Relaxed structures: Hf9W4S

One point defect at a time was put into Hf9W4S: Hf-on-W antisite (next to 6 Hf and 6 W); S interstitial. The perfect cell has 28 atoms. Its lattice was held, and the atoms relaxed.

A neutral Hf-on-W antisite (next to 6 Hf and 6 W) in Hf9W4S (P63/mmc), 28-atom cell, relaxed in PBEsol (Quantum ESPRESSO):
{"group": "P-3m1", "cell": {"a": 8.596, "c": 8.493}, "sites": [["Hf", "1a", 0, 0, 0], ["Hf", "6i", 0.0869, 0.5434, 0.748], ["Hf", "6i", 0.197, 0.3941, 0.4474], ["Hf", "6i", 0.1994, 0.3987, 0.0511], ["S", "2d", "1/3", "2/3", 0.2522], ["W", "1b", 0, 0, 0.5], ["W", "6i", 0.1126, 0.2252, 0.7468]]}

A neutral S interstitial in Hf9W4S (P63/mmc), 28-atom cell, relaxed in PBEsol (Quantum ESPRESSO):
{"group": "P3m1", "cell": {"a": 8.596, "c": 8.493}, "sites": [["Hf", "3d", 0.1353, 0.2706, 0.5517], ["Hf", "3d", 0.1368, 0.2735, 0.951], ["Hf", "3d", 0.2446, 0.1223, 0.2469], ["Hf", "3d", 0.4008, 0.2004, 0.7597], ["Hf", "3d", 0.5266, 0.0533, 0.4402], ["Hf", "3d", 0.5284, 0.0569, 0.0499], ["S", "1a", 0, 0, 0.7538], ["S", "1c", "2/3", "1/3", 0.238], ["S", "1c", "2/3", "1/3", 0.5963], ["W", "1b", "1/3", "2/3", 0.0002], ["W", "1b", "1/3", "2/3", 0.499], ["W", "3d", 0.1158, 0.5579, 0.7501], ["W", "3d", 0.2226, 0.4451, 0.2489]]}
